W2Al5N7 (P-6m2)

W2Al5N7 was built from W2Mo5N7 (P-6m2; itself made from MoN by substitution) by replacing Mo by Al.

Method
VASP relaxed the cell in r2SCAN, with PBE PAW potentials (N, Al, W_sv), a 520 eV cutoff, Gaussian smearing of 0.1 eV. A copy was also relaxed with the machine-learned potential PET-OMat-S.

Computing times, on virtual CPUs of a shared AMD EPYC server
Method | k-points | One run
r2SCAN (VASP) | 12×12×2 | 3.8 min on 2 CPUs
SCAN (VASP) | 12×12×2 | 14 min on 1 CPU
PET-OMat-S | n/a | under 1 s on 1 CPU
One run is the wall time to compute the 14-atom cell from scratch, at fixed geometry with those k-points, plus any analysis of its bands, orbitals and charges, which differs between methods.

A machine-learned potential finds that this structure, once disturbed, distorts and gains at least 308 meV per atom. The density of states is a broadened average over interpolated bands, and can be 20% or more from the value at the Fermi level itself.

Structure
data_W2Al5N7
_symmetry_space_group_name_H-M 'P-6m2'
_symmetry_Int_Tables_number 187
_cell_length_a 2.821
_cell_length_b 2.821
_cell_length_c 18.814
_cell_angle_alpha 90
_cell_angle_beta 90
_cell_angle_gamma 120
loop_
_atom_site_label
_atom_site_fract_x
_atom_site_fract_y
_atom_site_fract_z
N1 0.6667 0.3333 0.2767
N2 0.6667 0.3333 0.1396
N3 0.6667 0.3333 0
N4 0.6667 0.3333 0.4274
Al1 0 0 0.2024
Al2 0 0 0.0672
Al3 0 0 0.5
W1 0 0 0.3514

Properties
Property | Method and value
Formation energy (eV/atom) | r2SCAN gives −0.653, PET-OMat-S gives −0.600
Volume per atom (Å³) | r2SCAN gives 9.26, PET-OMat-S gives 9.38
Density of states within 0.4 eV of E_F (states/eV per atom) | r2SCAN gives 0.20

It has no band gap in r2SCAN.

Stability
At 0 K, PET-OMat-S finds it unstable, with imaginary vibration at the zone centre (down to 186i cm⁻¹).